Relaxed structures: BaLaFeNbO6

In BaLaFeNbO6, one O atom in 24 (6-fold site) was replaced by N or S. All runs used one cell of 40 atoms, in which the atoms and the lattice relaxed.

N substituting for O (6-fold site) in BaLaFeNbO6 (I-4), 1 in 24, spin-polarized, relaxed in r2SCAN:
40
Lattice="5.6739 -5.6504 0 -5.6806 -5.657 0 -0.0033 -5.6537 -8.2111" pbc="T T T"
La -2.784 -14.163 -8.199
La 2.767 -14.106 -8.199
O -0.005 -8.481 -8.154
O -1.673 -13.006 -6.326
O -4.017 -9.612 -6.326
O 1.658 -9.564 -6.299
O -1.668 -7.397 -6.299
Fe 2.832 -11.306 -6.183
Nb -0.005 -8.481 -6.176
O 1.144 -12.458 -6.078
Fe -2.845 -11.309 -6.14
O 4.52 -10.154 -6.078
Nb -0.008 -14.134 -6.027
O -1.083 -10.138 -5.984
O 1.073 -6.823 -5.984
N -0.008 -14.134 -4.155
La 0.02 -11.328 -4.101
Ba -2.809 -8.479 -4.101
O -0.005 -8.481 -4.122
Ba 2.799 -8.482 -4.101
La -0.03 -5.634 -4.101
O -2.842 -5.655 -4.047
O 2.835 -5.652 -4.049
O 1.18 -10.215 -2.217
O 4.496 -6.757 -2.182
O -1.19 -6.746 -2.217
O 1.175 -4.547 -2.182
Nb 2.835 -5.652 -2.06
Fe -0.002 -2.827 -2.1
Fe -0.005 -8.481 -2.036
Nb -2.842 -5.655 -2.037
O -1.738 -9.666 -1.908
O -3.941 -7.33 -1.889
O 1.728 -7.295 -1.908
O -1.743 -3.981 -1.889
O -2.842 -5.655 -0.062
O 2.835 -5.652 -0.06
O -0.005 -8.481 -0.034
Ba -5.666 -5.653 -0.001
Ba -0.018 -5.658 -0.001

N substituting for O (6-fold site) in BaLaFeNbO6 (I-4), 1 in 24, spin-polarized, relaxed in PBEsol:
40
Lattice="5.625 -5.6167 0 -5.6268 -5.6185 0 -0.0009 -5.6176 -8.1199" pbc="T T T"
La -2.764 -14.061 -8.103
La 2.76 -14.027 -8.103
Ba -5.619 -11.23 -8.118
Ba -0.01 -11.242 -8.118
O -0.001 -8.426 -8.074
O -1.661 -12.927 -6.249
O -3.969 -9.544 -6.249
O 1.655 -9.531 -6.231
O -1.658 -7.321 -6.231
Fe -2.815 -11.236 -6.087
Fe 2.811 -11.235 -6.1
Nb -0.001 -8.426 -6.101
Nb -0.002 -14.044 -5.987
O 1.13 -12.377 -5.998
O 4.492 -10.092 -5.998
O -1.104 -10.079 -5.932
O 1.101 -6.773 -5.932
N -0.002 -14.044 -4.074
La 0.014 -11.279 -4.068
Ba -2.793 -8.43 -4.057
O -0.001 -8.426 -4.09
Ba 2.79 -8.423 -4.057
La -0.016 -5.574 -4.068
O -2.814 -5.618 -4.024
O 2.812 -5.617 -4.027
O 1.157 -10.141 -2.191
O -1.159 -6.712 -2.191
O 4.466 -6.707 -2.152
O 1.158 -4.527 -2.152
Fe 0 -2.809 -2.108
Fe -0.001 -8.426 -2.02
Nb -2.814 -5.618 -2.021
Nb 2.812 -5.617 -2.031
O -1.712 -9.584 -1.893
O -3.903 -7.276 -1.855
O 1.709 -7.269 -1.893
O -1.725 -3.96 -1.855
O -0.001 -8.426 -0.016
O -2.814 -5.618 -0.027
O 2.812 -5.617 -0.039

S substituting for O (6-fold site) in BaLaFeNbO6 (I-4), 1 in 24, spin-polarized, relaxed in r2SCAN:
40
Lattice="5.721 -5.6552 0 -5.6754 -5.6103 0 0.0228 -5.6328 -8.4587" pbc="T T T"
O 0.034 -8.449 -8.325
Nb 0.057 -14.082 -6.567
O -1.632 -13.038 -6.626
O -3.975 -9.47 -6.626
O 1.664 -9.557 -6.46
O -1.596 -7.341 -6.46
Fe -2.804 -11.254 -6.421
Fe 2.895 -11.277 -6.386
O 1.146 -12.408 -6.304
O 4.643 -10.146 -6.304
Nb 0.034 -8.449 -6.344
O -1.098 -10.116 -6.162
O 1.166 -6.783 -6.162
Ba 2.792 -8.452 -4.251
Ba -2.724 -8.446 -4.251
O 0.034 -8.449 -4.319
La 0.059 -11.18 -4.245
La 0.009 -5.719 -4.245
S 0.011 -2.816 -4.154
O -2.826 -5.622 -4.122
O 2.872 -5.644 -4.089
O 1.201 -10.195 -2.309
O -1.132 -6.704 -2.309
Fe 0.034 -8.449 -2.136
O 4.53 -6.748 -2.1
Nb -2.826 -5.622 -2.105
Nb 2.872 -5.644 -2.103
O 1.214 -4.54 -2.1
O -1.712 -9.593 -1.976
O 1.78 -7.306 -1.976
Fe 0.011 -2.816 -1.885
O -3.855 -7.282 -1.849
O -1.798 -3.961 -1.849
O 0.034 -8.449 -0.051
O -2.826 -5.622 -0.074
O 2.872 -5.644 -0.062
La 2.908 -8.382 -0.024
Ba -5.633 -5.618 -0.02
Ba -0.02 -5.626 -0.02
La 2.836 -2.906 -0.024

S substituting for O (6-fold site) in BaLaFeNbO6 (I-4), 1 in 24, spin-polarized, relaxed in PBEsol:
40
Lattice="5.661 -5.6256 0 -5.6325 -5.5977 0 0.0143 -5.6117 -8.3112" pbc="T T T"
O 0.021 -8.417 -8.189
O -1.652 -12.947 -6.506
O -3.938 -9.486 -6.506
Nb 0.036 -14.029 -6.444
Fe -2.795 -11.216 -6.29
Fe 2.852 -11.23 -6.25
O 1.656 -9.558 -6.337
O -1.613 -7.277 -6.337
O 1.132 -12.381 -6.19
O 4.572 -10.079 -6.19
Nb 0.021 -8.417 -6.221
O -1.105 -10.067 -6.06
O 1.148 -6.768 -6.06
La 0.047 -11.153 -4.179
Ba -2.716 -8.419 -4.171
O 0.021 -8.417 -4.199
Ba 2.758 -8.416 -4.171
La -0.004 -5.682 -4.179
O -2.809 -5.605 -4.096
O 2.838 -5.619 -4.077
S 0.007 -2.806 -4.062
O 1.177 -10.155 -2.271
O -1.135 -6.68 -2.271
Fe 0.021 -8.417 -2.112
O 4.487 -6.706 -2.087
Nb -2.809 -5.605 -2.062
Nb 2.838 -5.619 -2.077
O 1.189 -4.531 -2.087
O -1.686 -9.555 -1.95
O 1.729 -7.279 -1.95
O -3.861 -7.268 -1.814
O -1.757 -3.941 -1.814
Fe 0.007 -2.806 -1.85
O 0.021 -8.417 -0.079
O -2.809 -5.605 -0.052
La 2.865 -8.348 -0.016
Ba -5.596 -5.606 -0.014
Ba -0.022 -5.603 -0.014
O 2.838 -5.619 -0.042
La 2.81 -2.89 -0.016
